Relaxed structures: Nb2FeGa3

Films of Nb2FeGa3 with (10-10) faces were cut to different thicknesses. Each has the bulk's composition, and bare surfaces. Indices refer to the conventional cell of the ordered crystal (P63/mmc). The in-plane lattice was held at the bulk's, and all atoms relaxed.

The (10-10) surface of Nb2FeGa3 (P63/mmc), 4.4 Å film, spin-polarized, relaxed in PBEsol:
12
Lattice="5.0279 0 0 0 7.8447 0 0 0 15.9272" pbc="T T F"
Ga 2.514 1.961 6.49
Nb 0 0.471 6.835
Nb 0 3.452 6.835
Ga 1.249 5.884 6.988
Ga 3.778 5.884 6.988
Fe 2.514 0 7.964
Fe 2.514 3.922 7.964
Ga 1.249 1.961 8.939
Ga 3.778 1.961 8.939
Nb 0 4.393 9.092
Nb 0 7.374 9.092
Ga 2.514 5.884 9.437

The (10-10) surface of Nb2FeGa3 (P63/mmc), 8.7 Å film, spin-polarized, relaxed in PBEsol:
24
Lattice="5.0279 0 0 0 7.8447 0 0 0 20.2816" pbc="T T F"
Ga 2.514 1.961 6.345
Nb 0 0.508 6.845
Nb 0 3.415 6.845
Ga 1.223 5.884 7.053
Ga 3.805 5.884 7.053
Fe 2.514 3.941 7.817
Fe 2.514 7.826 7.817
Ga 1.276 1.961 8.755
Ga 3.752 1.961 8.755
Ga 2.514 5.884 9.321
Nb 0 4.419 9.457
Nb 0 7.348 9.457
Nb 2.514 0.497 10.825
Nb 2.514 3.425 10.825
Ga 0 1.961 10.961
Ga 1.238 5.884 11.527
Ga 3.79 5.884 11.527
Fe 0 0.019 12.464
Fe 0 3.903 12.464
Ga 1.291 1.961 13.228
Ga 3.737 1.961 13.228
Nb 2.514 4.43 13.437
Nb 2.514 7.337 13.437
Ga 0 5.884 13.937

The (10-10) surface of Nb2FeGa3 (P63/mmc), 13.1 Å film, spin-polarized, relaxed in PBEsol:
36
Lattice="5.0279 0 0 0 7.8447 0 0 0 24.636" pbc="T T F"
Ga 2.514 1.961 6.343
Nb 0 0.505 6.848
Nb 0 3.417 6.848
Ga 1.223 5.884 7.06
Ga 3.805 5.884 7.06
Fe 2.514 3.943 7.831
Fe 2.514 7.824 7.831
Ga 1.29 1.961 8.741
Ga 3.738 1.961 8.741
Ga 2.514 5.884 9.335
Nb 0 4.425 9.444
Nb 0 7.342 9.444
Nb 2.514 0.511 10.867
Ga 0 1.961 10.872
Nb 2.514 3.411 10.867
Ga 1.282 5.884 11.566
Ga 3.746 5.884 11.566
Fe 0 0 12.318
Fe 0 3.922 12.318
Ga 1.282 1.961 13.07
Ga 3.746 1.961 13.07
Nb 2.514 4.433 13.769
Ga 0 5.884 13.764
Nb 2.514 7.334 13.769
Nb 0 0.502 15.192
Nb 0 3.42 15.192
Ga 2.514 1.961 15.301
Ga 1.29 5.884 15.895
Ga 3.738 5.884 15.895
Fe 2.514 0.021 16.805
Fe 2.514 3.902 16.805
Ga 1.223 1.961 17.576
Ga 3.805 1.961 17.576
Nb 0 4.427 17.788
Nb 0 7.34 17.788
Ga 2.514 5.884 18.293
